BaSrSnGe (Amm2)

The starting structure is a calculated one from the Alexandria database (agm005204815).

Method
Structure relaxed by r2SCAN in our DFT code. Relaxed separately: the hybrid HSE06 (our DFT code).

Computing times, on virtual CPUs of a shared AMD EPYC server
Method | k-points | One run
r2SCAN (our DFT code) | 8×8×8 | 86 s on 1 CPU
MS-B86bl (VASP) | 8×8×8 | not given
r2SCAN+D3(BJ)-ATM+SOC (our DFT code) | 8×8×8 | 76 s on 2 CPUs
HSE06 (our DFT code) | 7×7×7 | 65 s on 4 CPUs
HSE12s (our DFT code) | 7×7×7 | 72 s on 4 CPUs
One run is the wall time to compute the 4-atom cell from scratch, at fixed geometry with those k-points, plus any analysis of its bands, orbitals and charges, which differs between methods.

The plasma energy is the unscreened one, from the bands' slopes on the Fermi surface, which was sampled on a fine grid of its own, and not on the k-mesh. It is not the plasmon's energy, which is shifted by transitions between bands. Among metals that have been measured, Drude fits to optical data mostly come within 10% of such values for simple and noble metals. They are up to about 40% lower for transition metals and their compounds, and lower still for strongly correlated ones. The mean over directions is a root mean square. The resistivity is only the part that phonons cause in a perfect, ordered crystal, by the Boltzmann equation with harmonic phonons and no thermal expansion. In tests, half of 74 compounds measured 1.1 to 2 times r2SCAN's value, or 1.2 to 2.1 times PBEsol's, in part from their defects. A quarter measured more, carbides often several times as much, and a few about a third less than was computed. The mean over directions is the inverse of the mean conductivity, and is near a polycrystal's value. HSE06 tends to make a metal's bands too wide and its moments too large, so a GGA is often nearer to measurement.

Properties
Formation energy (eV/atom): r2SCAN gives −0.753, HSE06 gives −0.689
Volume per atom (Å³): r2SCAN gives 34.35, HSE06 gives 34.32
Resistivity from phonons at 300 K (mean over directions), in μΩ cm: r2SCAN gives 54
Drude plasma energy (mean over directions), in eV: r2SCAN gives 2.22

It has no band gap in r2SCAN. It has none in HSE06 or HSE12s either.

Stability
At 0 K, r2SCAN finds no imaginary vibration in a supercell of 48 atoms.

Structure
The crystal is orthorhombic (Amm2). Its primitive cell in extended XYZ format, in Å:
4
Lattice="4.4272 0 0 0 2.5489 6.0871 0 -2.5489 6.0871" pbc="T T T"
Ge 2.214 0 5.27
Sr 2.214 0 8.873
Sn 0 0 3.54
Ba 0 0 12.164